Crystal record: K2MgCdSb2 (P-4m2)

This crystal was derived from K2MgCdAs2 (P-4m2) by replacing As by Sb.

The geometry is from r2SCAN (VASP, 450 eV cutoff) under symmetry constraints. Single-point runs followed with G0W0@r2SCAN (VASP).

Computing times, on virtual CPUs of a shared Intel Xeon server
Method | k-points | One run
r2SCAN (VASP) | 5×5×3 | not given
MS2 (GPAW) | 5×5×3 | 3.4 min on 2 CPUs
rMGGAC (VASP) | 5×5×3 | not given
r2SCANh (VASP) | 3×3×2 | not given
HSE06 (VASP) | 3×3×2 | not given
G0W0@r2SCAN (VASP) | 3×3×2 | not given
One run is the wall time to compute the 6-atom cell from scratch, at fixed geometry with those k-points, plus any analysis of its bands, orbitals and charges, which differs between methods.

The G0W0@r2SCAN gap is rough, as its basis and k-mesh aren't fully converged. Spin-orbit coupling is left out of the properties listed below, though the crystal holds Sb. For the thermal conductivity, force constants were fitted to randomly displaced supercells, with k-meshes of their own, for the phonons' Boltzmann equation with three-phonon, four-phonon and isotope scattering. The crystal is perfect, ordered and at its 0 K volume, and conduction and scattering by electrons are left out. With r2SCAN or PBEsol, half of about 90 measured crystals came within a fifth and nine in ten within a factor of 2, not counting the softest and most anharmonic, for which no value is given. Heat that tunnels between modes is added, by Wigner's formula. Where no program gave Born charges under r2SCAN, PBEsol's were used, which in eleven tests changed a value by up to 4%. A random alloy can conduct several times less than an ordered one, and tens of times less if its masses differ widely. A learned potential lacks long-range dipole forces, and is typically 10 to 25% from DFT.

The crystal is tetragonal (P-4m2). Its primitive cell in fractional coordinates:
a, b, c = 4.807, 4.807, 8.302 Å; α, β, γ = 90°, 90°, 90°
Mg 0 0 0
K 0 0.5 0.3476
K 0.5 0 0.6524
Sb 0 0.5 0.7944
Sb 0.5 0 0.2056
Cd 0.5 0.5 0

Property | r2SCAN | G0W0@r2SCAN
Band gap (eV) | 0.81 | 1.29
Formation energy (eV/atom) | −0.635 | n/a
Volume per atom (Å³) | 31.97 | n/a
Mean lattice thermal conductivity at 300 K (W/(m K)) | 2.06 | n/a

In r2SCAN the gap is direct; the valence edge is mainly Sb p. All-electron LDA (VWN) in the program FLEUR disagrees on the band gap, giving 0.32 eV. PBEsol in the program VASP disagrees on the band gap, giving 0.45 eV.

At 0 K, r2SCAN finds no imaginary vibration at the zone centre.